Relaxed structures: TiC

In TiC, one C atom in 16 was replaced by B, N or O. All runs used one cell of 32 atoms, in which the atoms and the lattice relaxed.

B substituting for C in TiC (Fm-3m), 1 in 16, relaxed in r2SCAN (VASP):
{"group": "Im-3m", "cell": {"a": 8.687}, "sites": [["B", "2a", 0, 0, 0], ["C", "6b", 0, 0, 0.5], ["C", "24h", 0, 0.2503, 0.2503], ["Ti", "8c", 0.25, 0.25, 0.25], ["Ti", "12d", 0, 0.25, 0.5], ["Ti", "12e", 0, 0, 0.2544]]}

N substituting for C in TiC (Fm-3m), 1 in 16, relaxed in r2SCAN (VASP):
{"group": "Im-3m", "cell": {"a": 8.654}, "sites": [["C", "6b", 0, 0, 0.5], ["C", "24h", 0, 0.2495, 0.2495], ["N", "2a", 0, 0, 0], ["Ti", "8c", 0.25, 0.25, 0.25], ["Ti", "12d", 0, 0.25, 0.5], ["Ti", "12e", 0, 0, 0.25]]}

O substituting for C in TiC (Fm-3m), 1 in 16, relaxed in r2SCAN (VASP):
{"group": "Im-3m", "cell": {"a": 8.658}, "sites": [["C", "6b", 0, 0, 0.5], ["C", "24h", 0, 0.2492, 0.2492], ["O", "2a", 0, 0, 0], ["Ti", "8c", 0.25, 0.25, 0.25], ["Ti", "12d", 0, 0.25, 0.5], ["Ti", "12e", 0, 0, 0.2547]]}

O substituting for C in TiC (Fm-3m), 1 in 16, relaxed in PBEsol (VASP):
{"group": "Im-3m", "cell": {"a": 8.583}, "sites": [["C", "6b", 0, 0, 0.5], ["C", "24h", 0, 0.2493, 0.2493], ["O", "2a", 0, 0, 0], ["Ti", "8c", 0.25, 0.25, 0.25], ["Ti", "12d", 0, 0.25, 0.5], ["Ti", "12e", 0, 0, 0.254]]}
